Relaxed structures: YCu

The amount of La in YCu was varied, by putting it in place of one Y atom in cells of 54, 32 and 16 atoms. In each cell the atoms and the lattice relaxed.

La substituting for Y in YCu (Pm-3m), 3.7% La, relaxed in PBEsol (Quantum ESPRESSO):
{"group": "Pm-3m", "cell": {"a": 10.276}, "sites": [["Cu", "1b", 0.5, 0.5, 0.5], ["Cu", "6f", 0.1666, 0.5, 0.5], ["Cu", "8g", 0.1708, 0.1708, 0.1708], ["Cu", "12j", 0.167, 0.167, 0.5], ["La", "1a", 0, 0, 0], ["Y", "6e", 0, 0, 0.3351], ["Y", "8g", 0.334, 0.334, 0.334], ["Y", "12i", 0, 0.3337, 0.3337]]}

La substituting for Y in YCu (Pm-3m), 6.25% La, relaxed in PBEsol (Quantum ESPRESSO):
{"group": "Fm-3m", "cell": {"a": 13.731}, "sites": [["Cu", "32f", 0.1251, 0.1251, 0.3749], ["Cu", "32f", 0.1278, 0.1278, 0.1278], ["La", "4a", 0, 0, 0], ["Y", "4b", 0, 0, 0.5], ["Y", "8c", 0.25, 0.25, 0.25], ["Y", "24d", 0, 0.25, 0.25], ["Y", "24e", 0, 0, 0.2515]]}

La substituting for Y in YCu (Pm-3m), 12.5% La, relaxed in PBEsol (Quantum ESPRESSO):
{"group": "Pm-3m", "cell": {"a": 6.884}, "sites": [["Cu", "8g", 0.2561, 0.2561, 0.2561], ["La", "1a", 0, 0, 0], ["Y", "1b", 0.5, 0.5, 0.5], ["Y", "3c", 0, 0.5, 0.5], ["Y", "3d", 0, 0, 0.5]]}
